Relaxed structures: TaMo2ReSe8

In TaMo2ReSe8, one Mo atom in 4 (site 2 of 2) was replaced by Nb, In or Sb. All runs used one cell of 24 atoms, in which the atoms and the lattice relaxed.

Nb substituting for Mo (site 2 of 2) in TaMo2ReSe8 (Pmm2), 1 in 4, spin-polarized, relaxed in r2SCAN+rVV10:
{"group": "Amm2", "cell": {"a": 12.845, "b": 6.723, "c": 11.572}, "sites": [["Mo", "2a", 0, 0, 0.415], ["Mo", "2b", 0.5, 0, 0.0832], ["Mo", "2b", 0.5, 0, 0.583], ["Nb", "2a", 0, 0, 0.9157], ["Re", "4d", 0, 0.247, 0.1677], ["Se", "4c", 0.1244, 0, 0.5855], ["Se", "4c", 0.1282, 0, 0.0867], ["Se", "4c", 0.3697, 0, 0.4181], ["Se", "4c", 0.3698, 0, 0.9181], ["Se", "8f", 0.1299, 0.2462, 0.3308], ["Se", "8f", 0.3715, 0.2498, 0.6649], ["Ta", "4e", 0.5, 0.2498, 0.3339]]}

Nb substituting for Mo (site 2 of 2) in TaMo2ReSe8 (Pmm2), 1 in 4, spin-polarized, relaxed in rVV10:
{"group": "Amm2", "cell": {"a": 12.913, "b": 6.809, "c": 11.755}, "sites": [["Mo", "2a", 0, 0, 0.4146], ["Mo", "2b", 0.5, 0, 0.0836], ["Mo", "2b", 0.5, 0, 0.5835], ["Nb", "2a", 0, 0, 0.9156], ["Re", "4d", 0, 0.2465, 0.1679], ["Se", "4c", 0.1265, 0, 0.5849], ["Se", "4c", 0.1305, 0, 0.086], ["Se", "4c", 0.3682, 0, 0.9184], ["Se", "4c", 0.3682, 0, 0.4185], ["Se", "8f", 0.1318, 0.2465, 0.3309], ["Se", "8f", 0.3696, 0.2498, 0.6652], ["Ta", "4e", 0.5, 0.25, 0.3337]]}

In substituting for Mo (site 2 of 2) in TaMo2ReSe8 (Pmm2), 1 in 4, spin-polarized, relaxed in r2SCAN+rVV10:
{"group": "Amm2", "cell": {"a": 12.851, "b": 6.769, "c": 11.901}, "sites": [["In", "2a", 0, 0, 0.0806], ["Mo", "2a", 0, 0, 0.5909], ["Mo", "2b", 0.5, 0, 0.4196], ["Mo", "2b", 0.5, 0, 0.9184], ["Re", "4d", 0, 0.2491, 0.3307], ["Se", "4c", 0.1217, 0, 0.4177], ["Se", "4c", 0.1285, 0, 0.9039], ["Se", "4c", 0.3697, 0, 0.5817], ["Se", "4c", 0.3706, 0, 0.0816], ["Se", "8f", 0.1318, 0.2403, 0.6734], ["Se", "8f", 0.3739, 0.2493, 0.3343], ["Ta", "4e", 0.5, 0.2489, 0.664]]}

In substituting for Mo (site 2 of 2) in TaMo2ReSe8 (Pmm2), 1 in 4, spin-polarized, relaxed in rVV10:
{"group": "Amm2", "cell": {"a": 12.868, "b": 6.879, "c": 12.082}, "sites": [["In", "2a", 0, 0, 0.08], ["Mo", "2a", 0, 0, 0.5918], ["Mo", "2b", 0.5, 0, 0.417], ["Mo", "2b", 0.5, 0, 0.9176], ["Re", "4d", 0, 0.2462, 0.33], ["Se", "4c", 0.1242, 0, 0.42], ["Se", "4c", 0.1302, 0, 0.9026], ["Se", "4c", 0.3686, 0, 0.0813], ["Se", "4c", 0.3696, 0, 0.5814], ["Se", "8f", 0.1342, 0.2397, 0.6733], ["Se", "8f", 0.3712, 0.2497, 0.3346], ["Ta", "4e", 0.5, 0.2485, 0.1657]]}

Sb substituting for Mo (site 2 of 2) in TaMo2ReSe8 (Pmm2), 1 in 4, spin-polarized, relaxed in r2SCAN+rVV10:
{"group": "Amm2", "cell": {"a": 12.738, "b": 6.803, "c": 11.855}, "sites": [["Mo", "2a", 0, 0, 0.588], ["Mo", "2b", 0.5, 0, 0.4154], ["Mo", "2b", 0.5, 0, 0.9193], ["Re", "4d", 0, 0.2482, 0.331], ["Sb", "2a", 0, 0, 0.0849], ["Se", "4c", 0.1238, 0, 0.418], ["Se", "4c", 0.1284, 0, 0.9047], ["Se", "4c", 0.3679, 0, 0.0812], ["Se", "4c", 0.3716, 0, 0.581], ["Se", "8f", 0.1326, 0.2359, 0.6738], ["Se", "8f", 0.3726, 0.2491, 0.8342], ["Ta", "4e", 0.5, 0.2447, 0.1645]]}

Sb substituting for Mo (site 2 of 2) in TaMo2ReSe8 (Pmm2), 1 in 4, spin-polarized, relaxed in rVV10:
{"group": "Amm2", "cell": {"a": 12.787, "b": 6.92, "c": 12.062}, "sites": [["Mo", "2a", 0, 0, 0.5897], ["Mo", "2b", 0.5, 0, 0.4165], ["Mo", "2b", 0.5, 0, 0.9169], ["Re", "4d", 0, 0.2487, 0.3304], ["Sb", "2a", 0, 0, 0.0841], ["Se", "4c", 0.125, 0, 0.4186], ["Se", "4c", 0.131, 0, 0.9035], ["Se", "4c", 0.3683, 0, 0.081], ["Se", "4c", 0.3691, 0, 0.581], ["Se", "8f", 0.1351, 0.2352, 0.674], ["Se", "8f", 0.3707, 0.2498, 0.3343], ["Ta", "4e", 0.5, 0.2489, 0.1654]]}
